Crystal record: PdP6H12O4 (C2/m)

This crystal was built from NiN6H12O4 (C2/m) by replacing Ni by Pd, then replacing N by P.

Method
r2SCAN+rVV10: meta-GGA DFT (VASP), gave the structure
rev-vdW-DF2: plane-wave DFT (VASP), relaxed for itself

Computing times, on virtual CPUs of a shared AMD EPYC server
Method | k-points | One run
r2SCAN+rVV10 (VASP) | 5×5×5 | 3.5 min on 12 CPUs
rev-vdW-DF2 (VASP) | 5×5×5 | 2.4 min on 8 CPUs
revTPSS (VASP) | 5×5×5 | 5 min on 6 CPUs
One run is the wall time to compute the 23-atom cell from scratch, at fixed geometry with those k-points, plus any analysis of its bands, orbitals and charges, which differs between methods.

The formation energy's elemental references include orthorhombic P. The density of states is a broadened average over interpolated bands, and can be 20% or more from the value at the Fermi level itself.

Structure
data_PdP6H12O4
_symmetry_space_group_name_H-M 'C2/m'
_symmetry_Int_Tables_number 12
_cell_length_a 12.085
_cell_length_b 7.81
_cell_length_c 7.034
_cell_angle_alpha 90
_cell_angle_beta 116.93
_cell_angle_gamma 90
loop_
_atom_site_label
_atom_site_fract_x
_atom_site_fract_y
_atom_site_fract_z
H1 0.1233 0.1771 0.5071
H2 0.1583 0.3506 0.3045
H3 0.4812 0.1485 0.3055
P1 0.1988 0 0.0402
P2 0.0667 0.2341 0.2938
O1 0.3006 0 0.2608
O2 0.7786 0 0.15
Pd1 0 0 0

Properties
Formation energy (eV/atom): r2SCAN+rVV10 gives −0.486, rev-vdW-DF2 gives −0.444
Volume per atom (Å³): r2SCAN+rVV10 gives 12.87, rev-vdW-DF2 gives 13.14
Density of states within 0.4 eV of E_F (states/eV per atom): r2SCAN+rVV10 gives 0.13, rev-vdW-DF2 gives 0.16

It has no band gap in r2SCAN+rVV10, and the states at the Fermi level are mainly Pd d and P p.